Relaxed structures: Sr2CuO2Cl2

A uniaxial stress strained Sr2CuO2Cl2 along [110]. Positive strain is tensile. The atoms and the rest of the lattice relaxed, so that the only stress is the imposed one.

Sr2CuO2Cl2 (I4/mmm), relaxed in r2SCAN (VASP):
{"group": "I4/mmm", "cell": {"a": 3.962, "c": 15.79}, "sites": [["Cl", "4e", 0, 0, 0.1828], ["Cu", "2a", 0, 0, 0], ["O", "4c", 0, 0.5, 0], ["Sr", "4e", 0, 0, 0.3928]]}

Sr2CuO2Cl2 (I4/mmm), relaxed in PBEsol (VASP):
{"group": "I4/mmm", "cell": {"a": 3.932, "c": 15.583}, "sites": [["Cl", "4e", 0, 0, 0.1836], ["Cu", "2a", 0, 0, 0], ["O", "4c", 0, 0.5, 0], ["Sr", "4e", 0, 0, 0.392]]}

Sr2CuO2Cl2 (I4/mmm), relaxed in LDA (SIESTA):
{"group": "I4/mmm", "cell": {"a": 3.895, "c": 15.099}, "sites": [["Cl", "4e", 0, 0, 0.1854], ["Cu", "2a", 0, 0, 0], ["O", "4c", 0, 0.5, 0], ["Sr", "4e", 0, 0, 0.3907]]}

Sr2CuO2Cl2 (I4/mmm), +1% uniaxial strain along [110], relaxed in r2SCAN (VASP):
{"group": "Fmmm", "cell": {"a": 5.594, "b": 5.659, "c": 15.72}, "sites": [["Cl", "8i", 0, 0, 0.1829], ["Cu", "4a", 0, 0, 0], ["O", "8e", 0.25, 0.25, 0], ["Sr", "8i", 0, 0, 0.3925]]}

Sr2CuO2Cl2 (I4/mmm), +1% uniaxial strain along [110], relaxed in PBEsol (VASP):
{"group": "Fmmm", "cell": {"a": 5.551, "b": 5.617, "c": 15.518}, "sites": [["Cl", "8i", 0, 0, 0.1836], ["Cu", "4a", 0, 0, 0], ["O", "8e", 0.25, 0.25, 0], ["Sr", "8i", 0, 0, 0.3918]]}

Sr2CuO2Cl2 (I4/mmm), +1% uniaxial strain along [110], relaxed in LDA (SIESTA):
{"group": "Fmmm", "cell": {"a": 5.499, "b": 5.564, "c": 15.047}, "sites": [["Cl", "8i", 0, 0, 0.1853], ["Cu", "4a", 0, 0, 0], ["O", "8e", 0.25, 0.25, 0], ["Sr", "8i", 0, 0, 0.3906]]}

Sr2CuO2Cl2 (I4/mmm), +2% uniaxial strain along [110], relaxed in r2SCAN (VASP):
{"group": "Fmmm", "cell": {"a": 5.586, "b": 5.715, "c": 15.658}, "sites": [["Cl", "8i", 0, 0, 0.1829], ["Cu", "4a", 0, 0, 0], ["O", "8e", 0.25, 0.25, 0], ["Sr", "8i", 0, 0, 0.3924]]}

Sr2CuO2Cl2 (I4/mmm), +2% uniaxial strain along [110], relaxed in PBEsol (VASP):
{"group": "Fmmm", "cell": {"a": 5.541, "b": 5.672, "c": 15.458}, "sites": [["Cl", "8i", 0, 0, 0.1836], ["Cu", "4a", 0, 0, 0], ["O", "8e", 0.25, 0.25, 0], ["Sr", "8i", 0, 0, 0.3917]]}

Sr2CuO2Cl2 (I4/mmm), +2% uniaxial strain along [110], relaxed in LDA (SIESTA):
{"group": "Fmmm", "cell": {"a": 5.489, "b": 5.619, "c": 14.997}, "sites": [["Cl", "8i", 0, 0, 0.1852], ["Cu", "4a", 0, 0, 0], ["O", "8e", 0.25, 0.25, 0], ["Sr", "8i", 0, 0, 0.3906]]}

Sr2CuO2Cl2 (I4/mmm), +3% uniaxial strain along [110], relaxed in r2SCAN (VASP):
{"group": "Fmmm", "cell": {"a": 5.578, "b": 5.771, "c": 15.598}, "sites": [["Cl", "8i", 0, 0, 0.183], ["Cu", "4a", 0, 0, 0], ["O", "8e", 0.25, 0.25, 0], ["Sr", "8i", 0, 0, 0.3922]]}

Sr2CuO2Cl2 (I4/mmm), +3% uniaxial strain along [110], relaxed in PBEsol (VASP):
{"group": "Fmmm", "cell": {"a": 5.532, "b": 5.728, "c": 15.401}, "sites": [["Cl", "8i", 0, 0, 0.1837], ["Cu", "4a", 0, 0, 0], ["O", "8e", 0.25, 0.25, 0], ["Sr", "8i", 0, 0, 0.3916]]}

Sr2CuO2Cl2 (I4/mmm), +3% uniaxial strain along [110], relaxed in LDA (SIESTA):
{"group": "Fmmm", "cell": {"a": 5.48, "b": 5.674, "c": 14.948}, "sites": [["Cl", "8i", 0, 0, 0.1851], ["Cu", "4a", 0, 0, 0], ["O", "8e", 0.25, 0.25, 0], ["Sr", "8i", 0, 0, 0.3905]]}

Sr2CuO2Cl2 (I4/mmm), +3% uniaxial strain along [110], other dimensions held, relaxed in r2SCAN (VASP):
{"group": "Fmmm", "cell": {"a": 5.603, "b": 5.771, "c": 15.792}, "sites": [["Cl", "8i", 0, 0, 0.1819], ["Cu", "4a", 0, 0, 0], ["O", "8e", 0.25, 0.25, 0], ["Sr", "8i", 0, 0, 0.3932]]}

Sr2CuO2Cl2 (I4/mmm), +3% uniaxial strain along [110], other dimensions held, relaxed in PBEsol (VASP):
{"group": "Fmmm", "cell": {"a": 5.561, "b": 5.728, "c": 15.583}, "sites": [["Cl", "8i", 0, 0, 0.1826], ["Cu", "4a", 0, 0, 0], ["O", "8e", 0.25, 0.25, 0], ["Sr", "8i", 0, 0, 0.3925]]}

Sr2CuO2Cl2 (I4/mmm), +3% uniaxial strain along [110], other dimensions held, relaxed in LDA (SIESTA):
{"group": "Fmmm", "cell": {"a": 5.509, "b": 5.674, "c": 15.1}, "sites": [["Cl", "8i", 0, 0, 0.1845], ["Cu", "4a", 0, 0, 0], ["O", "8e", 0.25, 0.25, 0], ["Sr", "8i", 0, 0, 0.3911]]}
